Relaxed structures: La3CeCu2O8

Hydrostatic pressure was applied to La3CeCu2O8. The atoms and the lattice relaxed at each pressure.

La3CeCu2O8 (Amm2), spin-polarized, relaxed in BEEF-vdW (VASP):
{"group": "Amm2", "cell": {"a": 5.722, "b": 5.724, "c": 12.344}, "sites": [["Ce", "2b", 0.5, 0, 0.1506], ["Cu", "2a", 0, 0, 0.0027], ["Cu", "2b", 0.5, 0, 0.5026], ["La", "2a", 0, 0, 0.3526], ["La", "2a", 0, 0, 0.6418], ["La", "2b", 0.5, 0, 0.8567], ["O", "8f", 0.253, 0.2467, 0.0021], ["O", "8f", 0.2565, 0.2429, 0.2461]]}

La3CeCu2O8 (Amm2), spin-polarized, relaxed in r2SCAN (VASP):
{"group": "Amm2", "cell": {"a": 5.647, "b": 5.651, "c": 12.232}, "sites": [["Ce", "2b", 0.5, 0, 0.1494], ["Cu", "2a", 0, 0, 0.003], ["Cu", "2b", 0.5, 0, 0.5029], ["La", "2a", 0, 0, 0.3536], ["La", "2a", 0, 0, 0.6414], ["La", "2b", 0.5, 0, 0.8567], ["O", "8f", 0.2535, 0.2461, 0.0025], ["O", "8f", 0.2569, 0.2422, 0.2457]]}

La3CeCu2O8 (Amm2), at 2 GPa, spin-polarized, relaxed in PBEsol (VASP):
{"group": "Amm2", "cell": {"a": 5.587, "b": 5.591, "c": 12.036}, "sites": [["Ce", "2b", 0.5, 0, 0.1477], ["Cu", "2a", 0, 0, 0.0034], ["Cu", "2b", 0.5, 0, 0.5033], ["La", "2a", 0, 0, 0.3542], ["La", "2a", 0, 0, 0.6413], ["La", "2b", 0.5, 0, 0.8564], ["O", "8f", 0.2544, 0.2453, 0.0028], ["O", "8f", 0.2567, 0.2421, 0.2456]]}

La3CeCu2O8 (Amm2), at 2 GPa, spin-polarized, relaxed in BEEF-vdW (VASP):
{"group": "Amm2", "cell": {"a": 5.698, "b": 5.701, "c": 12.259}, "sites": [["Ce", "2b", 0.5, 0, 0.1498], ["Cu", "2a", 0, 0, 0.0028], ["Cu", "2b", 0.5, 0, 0.5027], ["La", "2a", 0, 0, 0.3531], ["La", "2a", 0, 0, 0.6418], ["La", "2b", 0.5, 0, 0.8567], ["O", "8f", 0.2532, 0.2465, 0.0022], ["O", "8f", 0.2564, 0.2429, 0.2461]]}

La3CeCu2O8 (Amm2), at 4 GPa, spin-polarized, relaxed in PBEsol (VASP):
{"group": "Amm2", "cell": {"a": 5.568, "b": 5.572, "c": 11.968}, "sites": [["Ce", "2b", 0.5, 0, 0.1472], ["Cu", "2a", 0, 0, 0.0034], ["Cu", "2b", 0.5, 0, 0.5033], ["La", "2a", 0, 0, 0.3546], ["La", "2a", 0, 0, 0.6413], ["La", "2b", 0.5, 0, 0.8564], ["O", "8f", 0.2545, 0.2452, 0.0028], ["O", "8f", 0.2566, 0.2421, 0.2456]]}

La3CeCu2O8 (Amm2), at 4 GPa, spin-polarized, relaxed in BEEF-vdW (VASP):
{"group": "Amm2", "cell": {"a": 5.676, "b": 5.679, "c": 12.18}, "sites": [["Ce", "2b", 0.5, 0, 0.1491], ["Cu", "2a", 0, 0, 0.0029], ["Cu", "2b", 0.5, 0, 0.5028], ["La", "2a", 0, 0, 0.3535], ["La", "2a", 0, 0, 0.6418], ["La", "2b", 0.5, 0, 0.8567], ["O", "8f", 0.2534, 0.2463, 0.0022], ["O", "8f", 0.2563, 0.2429, 0.2461]]}

La3CeCu2O8 (Amm2), at 6 GPa, spin-polarized, relaxed in PBEsol (VASP):
{"group": "Amm2", "cell": {"a": 5.55, "b": 5.555, "c": 11.903}, "sites": [["Ce", "2b", 0.5, 0, 0.1468], ["Cu", "2a", 0, 0, 0.0034], ["Cu", "2b", 0.5, 0, 0.5033], ["La", "2a", 0, 0, 0.355], ["La", "2a", 0, 0, 0.6413], ["La", "2b", 0.5, 0, 0.8564], ["O", "8f", 0.2546, 0.2452, 0.0028], ["O", "8f", 0.2565, 0.2421, 0.2456]]}

La3CeCu2O8 (Amm2), at 6 GPa, spin-polarized, relaxed in BEEF-vdW (VASP):
{"group": "Amm2", "cell": {"a": 5.655, "b": 5.658, "c": 12.105}, "sites": [["Ce", "2b", 0.5, 0, 0.1485], ["Cu", "2a", 0, 0, 0.003], ["Cu", "2b", 0.5, 0, 0.5028], ["La", "2a", 0, 0, 0.3539], ["La", "2a", 0, 0, 0.6418], ["La", "2b", 0.5, 0, 0.8567], ["O", "8f", 0.2535, 0.2462, 0.0023], ["O", "8f", 0.2563, 0.2428, 0.2461]]}

La3CeCu2O8 (Amm2), at 6 GPa, spin-polarized, relaxed in OFR2 (VASP):
{"group": "Amm2", "cell": {"a": 5.556, "b": 5.56, "c": 11.925}, "sites": [["Ce", "2b", 0.5, 0, 0.1471], ["Cu", "2a", 0, 0, 0.003], ["Cu", "2b", 0.5, 0, 0.503], ["La", "2a", 0, 0, 0.355], ["La", "2a", 0, 0, 0.6416], ["La", "2b", 0.5, 0, 0.8565], ["O", "8f", 0.2543, 0.2455, 0.0027], ["O", "8f", 0.2564, 0.2423, 0.2458]]}

La3CeCu2O8 (Amm2), at 6 GPa, spin-polarized, relaxed in r2SCAN (VASP):
{"group": "Amm2", "cell": {"a": 5.59, "b": 5.594, "c": 12.019}, "sites": [["Ce", "2b", 0.5, 0, 0.1476], ["Cu", "2a", 0, 0, 0.0032], ["Cu", "2b", 0.5, 0, 0.503], ["La", "2a", 0, 0, 0.3549], ["La", "2a", 0, 0, 0.6414], ["La", "2b", 0.5, 0, 0.8567], ["O", "8f", 0.254, 0.2456, 0.0027], ["O", "8f", 0.2567, 0.2421, 0.2456]]}
